Relaxed structures: SrRh2P2

In SrRh2P2, one Rh atom in 12 (site 2 of 2) was replaced by Fe, Ru or Ir. All runs used one cell of 30 atoms, in which the atoms and the lattice relaxed.

SrRh2P2 (P3221), relaxed in r2SCAN+rVV10:
{"group": "P3_221", "cell": {"a": 6.708, "c": 7.036}, "sites": [["P", "6c", 0.1183, 0.3379, 0.6255], ["Rh", "3a", 0, 0.128, "1/3"], ["Rh", "3b", 0, 0.5177, "5/6"], ["Sr", "3a", 0, 0.599, "1/3"]]}

SrRh2P2 (P3221), relaxed in HSE12s:
{"group": "P3_221", "cell": {"a": 6.686, "c": 7.0}, "sites": [["P", "6c", 0.1191, 0.7833, 0.0395], ["Rh", "3a", 0, 0.8727, "1/3"], ["Rh", "3b", 0, 0.4827, "5/6"], ["Sr", "3a", 0, 0.4037, "1/3"]]}

SrRh2P2 (P3221), relaxed in HSE06:
{"group": "P3_221", "cell": {"a": 6.7, "c": 7.01}, "sites": [["P", "6c", 0.1184, 0.7824, 0.0394], ["Rh", "3a", 0, 0.8726, "1/3"], ["Rh", "3b", 0, 0.4817, "5/6"], ["Sr", "3a", 0, 0.4032, "1/3"]]}

Fe substituting for Rh (site 2 of 2) in SrRh2P2 (P3221), 1 in 12, relaxed in r2SCAN:
{"group": "C2", "cell": {"a": 11.7, "b": 6.631, "c": 14.098, "beta": 90.24}, "sites": [["Fe", "2b", 0, 0.4801, 0.5], ["P", "4c", 0.0598, 0.7111, 0.5982], ["P", "4c", 0.06, 0.7207, 0.1051], ["P", "4c", 0.1079, 0.247, 0.4398], ["P", "4c", 0.1103, 0.2277, 0.9374], ["P", "4c", 0.1678, 0.0495, 0.2314], ["P", "4c", 0.1681, 0.0497, 0.7282], ["Rh", "2a", 0, 0.4817, 0], ["Rh", "4c", 0.0008, 0.8703, 0.7482], ["Rh", "4c", 0.0635, 0.0648, 0.0839], ["Rh", "4c", 0.0636, 0.0663, 0.5826], ["Rh", "4c", 0.2407, 0.7602, 0.6643], ["Rh", "4c", 0.2423, 0.7578, 0.1667], ["Sr", "4c", 0.0001, 0.3995, 0.2509], ["Sr", "4c", 0.1993, 0.8009, 0.4169], ["Sr", "4c", 0.1993, 0.7937, 0.916]]}

Fe substituting for Rh (site 2 of 2) in SrRh2P2 (P3221), 1 in 12, relaxed in PBEsol:
{"group": "C2", "cell": {"a": 11.619, "b": 6.592, "c": 13.952, "beta": 90.21}, "sites": [["Fe", "2b", 0, 0.4769, 0.5], ["P", "4c", 0.0577, 0.7107, 0.5976], ["P", "4c", 0.0584, 0.7196, 0.1046], ["P", "4c", 0.1094, 0.2452, 0.4392], ["P", "4c", 0.1115, 0.2258, 0.9366], ["P", "4c", 0.1677, 0.0525, 0.2321], ["P", "4c", 0.1678, 0.0522, 0.7288], ["Rh", "2a", 0, 0.4775, 0], ["Rh", "4c", 0.0006, 0.8693, 0.7483], ["Rh", "4c", 0.0639, 0.0667, 0.5827], ["Rh", "4c", 0.064, 0.0653, 0.0839], ["Rh", "4c", 0.2383, 0.7616, 0.664], ["Rh", "4c", 0.24, 0.7598, 0.1668], ["Sr", "4c", 0.0001, 0.4, 0.2511], ["Sr", "4c", 0.1995, 0.8005, 0.4169], ["Sr", "4c", 0.1996, 0.7937, 0.9161]]}

Fe substituting for Rh (site 2 of 2) in SrRh2P2 (P3221), 1 in 12, relaxed in r2SCAN+rVV10:
{"group": "C2", "cell": {"a": 11.658, "b": 6.61, "c": 14.056, "beta": 90.19}, "sites": [["Fe", "2b", 0, 0.479, 0.5], ["P", "4c", 0.0594, 0.7104, 0.5981], ["P", "4c", 0.0596, 0.7202, 0.1049], ["P", "4c", 0.1085, 0.2468, 0.4396], ["P", "4c", 0.1109, 0.2275, 0.9372], ["P", "4c", 0.168, 0.0508, 0.2314], ["P", "4c", 0.1681, 0.0504, 0.7283], ["Rh", "2a", 0, 0.4805, 0], ["Rh", "4c", 0.0005, 0.8699, 0.7483], ["Rh", "4c", 0.0635, 0.0662, 0.5826], ["Rh", "4c", 0.0636, 0.0651, 0.0838], ["Rh", "4c", 0.2401, 0.7605, 0.6642], ["Rh", "4c", 0.2415, 0.7581, 0.1669], ["Sr", "4c", 0, 0.3999, 0.2509], ["Sr", "4c", 0.1995, 0.7937, 0.9161], ["Sr", "4c", 0.1995, 0.8007, 0.4169]]}

Fe substituting for Rh (site 2 of 2) in SrRh2P2 (P3221), 1 in 12, relaxed in HSE06:
{"group": "C2", "cell": {"a": 11.646, "b": 6.6, "c": 14.011, "beta": 90.19}, "sites": [["Fe", "2b", 0, 0.475, 0.5], ["P", "4c", 0.0594, 0.7215, 0.1039], ["P", "4c", 0.0597, 0.7119, 0.5978], ["P", "4c", 0.1077, 0.2459, 0.4387], ["P", "4c", 0.1101, 0.2265, 0.9365], ["P", "4c", 0.1671, 0.0496, 0.2324], ["P", "4c", 0.1674, 0.0505, 0.7292], ["Rh", "2a", 0, 0.4791, 0], ["Rh", "4c", 0.0006, 0.8707, 0.7484], ["Rh", "4c", 0.0633, 0.0659, 0.5826], ["Rh", "4c", 0.0634, 0.0647, 0.0838], ["Rh", "4c", 0.24, 0.7617, 0.6645], ["Rh", "4c", 0.2409, 0.7591, 0.1664], ["Sr", "4c", 0.0001, 0.402, 0.7491], ["Sr", "4c", 0.2007, 0.7928, 0.9159], ["Sr", "4c", 0.2008, 0.8001, 0.417]]}

Ru substituting for Rh (site 2 of 2) in SrRh2P2 (P3221), 1 in 12, relaxed in r2SCAN:
{"group": "C2", "cell": {"a": 11.677, "b": 6.718, "c": 14.114, "beta": 90.08}, "sites": [["P", "4c", 0.06, 0.7224, 0.1044], ["P", "4c", 0.0606, 0.7179, 0.6022], ["P", "4c", 0.1091, 0.2287, 0.9375], ["P", "4c", 0.1097, 0.2318, 0.4372], ["P", "4c", 0.1683, 0.0493, 0.2295], ["P", "4c", 0.1687, 0.0501, 0.7291], ["Rh", "2a", 0, 0.484, 0], ["Rh", "4c", 0.0006, 0.8717, 0.7496], ["Rh", "4c", 0.0638, 0.0638, 0.5833], ["Rh", "4c", 0.0639, 0.0642, 0.0833], ["Rh", "4c", 0.2413, 0.7595, 0.6674], ["Rh", "4c", 0.2425, 0.7585, 0.1663], ["Ru", "2b", 0, 0.4779, 0.5], ["Sr", "4c", 0.0001, 0.4007, 0.2502], ["Sr", "4c", 0.1999, 0.7985, 0.9165], ["Sr", "4c", 0.2011, 0.8018, 0.4165]]}

Ru substituting for Rh (site 2 of 2) in SrRh2P2 (P3221), 1 in 12, relaxed in PBEsol:
{"group": "C2", "cell": {"a": 11.596, "b": 6.676, "c": 13.972, "beta": 90.09}, "sites": [["P", "4c", 0.0584, 0.7213, 0.1038], ["P", "4c", 0.0587, 0.7172, 0.6016], ["P", "4c", 0.1103, 0.2268, 0.9368], ["P", "4c", 0.1113, 0.2294, 0.4366], ["P", "4c", 0.1681, 0.0521, 0.2302], ["P", "4c", 0.1684, 0.0531, 0.7297], ["Rh", "2a", 0, 0.4795, 0], ["Rh", "4c", 0.0006, 0.8709, 0.7497], ["Rh", "4c", 0.0642, 0.0641, 0.5833], ["Rh", "4c", 0.0643, 0.0646, 0.0833], ["Rh", "4c", 0.2389, 0.7616, 0.6673], ["Rh", "4c", 0.2403, 0.7609, 0.1663], ["Ru", "2b", 0, 0.4739, 0.5], ["Sr", "4c", 0.0002, 0.4011, 0.2503], ["Sr", "4c", 0.2002, 0.7987, 0.9165], ["Sr", "4c", 0.2013, 0.8015, 0.4166]]}

Ru substituting for Rh (site 2 of 2) in SrRh2P2 (P3221), 1 in 12, relaxed in r2SCAN+rVV10:
{"group": "C2", "cell": {"a": 11.631, "b": 6.698, "c": 14.073, "beta": 90.07}, "sites": [["P", "4c", 0.0594, 0.7216, 0.1043], ["P", "4c", 0.06, 0.7172, 0.602], ["P", "4c", 0.1096, 0.2283, 0.9374], ["P", "4c", 0.1104, 0.2313, 0.4371], ["P", "4c", 0.1685, 0.0504, 0.2297], ["P", "4c", 0.1689, 0.0513, 0.7293], ["Rh", "2a", 0, 0.4825, 0], ["Rh", "4c", 0.0006, 0.8714, 0.7497], ["Rh", "4c", 0.064, 0.0636, 0.5833], ["Rh", "4c", 0.064, 0.0642, 0.0833], ["Rh", "4c", 0.2405, 0.7603, 0.6674], ["Rh", "4c", 0.2417, 0.7594, 0.1663], ["Ru", "2b", 0, 0.4766, 0.5], ["Sr", "4c", 0.0002, 0.401, 0.2502], ["Sr", "4c", 0.2002, 0.7987, 0.9165], ["Sr", "4c", 0.2014, 0.8018, 0.4165]]}

Ru substituting for Rh (site 2 of 2) in SrRh2P2 (P3221), 1 in 12, relaxed in HSE06:
{"group": "C2", "cell": {"a": 11.617, "b": 6.691, "c": 14.022, "beta": 90.09}, "sites": [["P", "4c", 0.0595, 0.7234, 0.1035], ["P", "4c", 0.0598, 0.7188, 0.6007], ["P", "4c", 0.1087, 0.2282, 0.9363], ["P", "4c", 0.1095, 0.2299, 0.4365], ["P", "4c", 0.1674, 0.0496, 0.7302], ["P", "4c", 0.1682, 0.0502, 0.2302], ["Rh", "2a", 0, 0.4819, 0], ["Rh", "4c", 0.0002, 0.8719, 0.2502], ["Rh", "4c", 0.0637, 0.0624, 0.5831], ["Rh", "4c", 0.0639, 0.0645, 0.0832], ["Rh", "4c", 0.2397, 0.7609, 0.6671], ["Rh", "4c", 0.2417, 0.7596, 0.1667], ["Ru", "2b", 0, 0.4745, 0.5], ["Sr", "4c", 0.0003, 0.4032, 0.2503], ["Sr", "4c", 0.2011, 0.7979, 0.9166], ["Sr", "4c", 0.2031, 0.8013, 0.4165]]}

Ir substituting for Rh (site 2 of 2) in SrRh2P2 (P3221), 1 in 12, relaxed in r2SCAN:
{"group": "C2", "cell": {"a": 11.666, "b": 6.726, "c": 14.119, "beta": 90.03}, "sites": [["Ir", "2a", 0, 0.5153, 0], ["P", "4c", 0.0597, 0.2783, 0.3958], ["P", "4c", 0.0608, 0.2783, 0.8962], ["P", "4c", 0.109, 0.7714, 0.0627], ["P", "4c", 0.1092, 0.7717, 0.5625], ["P", "4c", 0.1684, 0.9503, 0.271], ["P", "4c", 0.1688, 0.9506, 0.7705], ["Rh", "2b", 0, 0.5163, 0.5], ["Rh", "4c", 0, 0.1284, 0.7501], ["Rh", "4c", 0.0638, 0.9363, 0.4167], ["Rh", "4c", 0.064, 0.9365, 0.9167], ["Rh", "4c", 0.2419, 0.2419, 0.3334], ["Rh", "4c", 0.2424, 0.2413, 0.833], ["Sr", "4c", 0.0001, 0.5996, 0.7499], ["Sr", "4c", 0.2002, 0.2008, 0.5832], ["Sr", "4c", 0.2009, 0.1989, 0.0837]]}

Ir substituting for Rh (site 2 of 2) in SrRh2P2 (P3221), 1 in 12, relaxed in PBEsol:
{"group": "C2", "cell": {"a": 11.592, "b": 6.684, "c": 13.979, "beta": 90.04}, "sites": [["Ir", "2a", 0, 0.5195, 0], ["P", "4c", 0.0582, 0.2791, 0.3965], ["P", "4c", 0.0594, 0.2789, 0.8965], ["P", "4c", 0.1104, 0.7734, 0.5631], ["P", "4c", 0.1105, 0.7737, 0.0635], ["P", "4c", 0.1681, 0.9476, 0.2705], ["P", "4c", 0.1684, 0.9478, 0.7698], ["Rh", "2b", 0, 0.5203, 0.5], ["Rh", "4c", 0, 0.129, 0.2499], ["Rh", "4c", 0.0641, 0.9359, 0.4167], ["Rh", "4c", 0.0643, 0.936, 0.9167], ["Rh", "4c", 0.2399, 0.2398, 0.3334], ["Rh", "4c", 0.2403, 0.2394, 0.8328], ["Sr", "4c", 0.0001, 0.5992, 0.7499], ["Sr", "4c", 0.2004, 0.2009, 0.5832], ["Sr", "4c", 0.201, 0.1994, 0.0837]]}

Ir substituting for Rh (site 2 of 2) in SrRh2P2 (P3221), 1 in 12, relaxed in r2SCAN+rVV10:
{"group": "C2", "cell": {"a": 11.625, "b": 6.703, "c": 14.082, "beta": 90.03}, "sites": [["Ir", "2a", 0, 0.5172, 0], ["P", "4c", 0.0592, 0.279, 0.396], ["P", "4c", 0.0603, 0.2791, 0.8964], ["P", "4c", 0.1098, 0.772, 0.063], ["P", "4c", 0.1098, 0.772, 0.5626], ["P", "4c", 0.1685, 0.9491, 0.2708], ["P", "4c", 0.1689, 0.9493, 0.7703], ["Rh", "2b", 0, 0.5177, 0.5], ["Rh", "4c", 0, 0.1286, 0.7502], ["Rh", "4c", 0.0639, 0.9362, "5/12"], ["Rh", "4c", 0.0641, 0.9363, 0.9167], ["Rh", "4c", 0.2412, 0.241, 0.3334], ["Rh", "4c", 0.2415, 0.2405, 0.8329], ["Sr", "4c", 0.0001, 0.5992, 0.7499], ["Sr", "4c", 0.2004, 0.201, 0.5832], ["Sr", "4c", 0.2011, 0.1992, 0.0837]]}

Ir substituting for Rh (site 2 of 2) in SrRh2P2 (P3221), 1 in 12, relaxed in HSE12s:
{"group": "C2", "cell": {"a": 11.593, "b": 6.679, "c": 14.009, "beta": 90.03}, "sites": [["Ir", "2a", 0, 0.5173, 0], ["P", "4c", 0.0596, 0.2765, 0.3968], ["P", "4c", 0.061, 0.2766, 0.8972], ["P", "4c", 0.1084, 0.7727, 0.5635], ["P", "4c", 0.1085, 0.7728, 0.0638], ["P", "4c", 0.1674, 0.9509, 0.2701], ["P", "4c", 0.1677, 0.9511, 0.7693], ["Rh", "2b", 0, 0.5173, 0.5], ["Rh", "4c", 0, 0.1278, 0.7502], ["Rh", "4c", 0.0635, 0.9366, 0.4167], ["Rh", "4c", 0.0637, 0.9366, 0.9168], ["Rh", "4c", 0.2414, 0.2411, 0.3335], ["Rh", "4c", 0.2419, 0.2406, 0.8329], ["Sr", "4c", 0.0001, 0.5965, 0.7499], ["Sr", "4c", 0.2017, 0.2024, 0.5832], ["Sr", "4c", 0.2024, 0.2006, 0.0838]]}

Ir substituting for Rh (site 2 of 2) in SrRh2P2 (P3221), 1 in 12, relaxed in HSE06:
{"group": "C2", "cell": {"a": 11.617, "b": 6.69, "c": 14.033, "beta": 90.02}, "sites": [["Ir", "2a", 0, 0.5185, 0], ["P", "4c", 0.0592, 0.2771, 0.3969], ["P", "4c", 0.0605, 0.2774, 0.8972], ["P", "4c", 0.1089, 0.773, 0.5636], ["P", "4c", 0.1091, 0.7731, 0.064], ["P", "4c", 0.1675, 0.95, 0.27], ["P", "4c", 0.1679, 0.9501, 0.7693], ["Rh", "2b", 0, 0.5185, 0.5], ["Rh", "4c", 0, 0.1281, 0.7502], ["Rh", "4c", 0.0636, 0.9363, 0.4167], ["Rh", "4c", 0.0638, 0.9364, 0.9167], ["Rh", "4c", 0.2408, 0.2405, 0.3335], ["Rh", "4c", 0.2411, 0.2399, 0.8329], ["Sr", "4c", 0.0001, 0.5969, 0.7499], ["Sr", "4c", 0.2015, 0.2022, 0.5833], ["Sr", "4c", 0.2022, 0.2005, 0.0837]]}
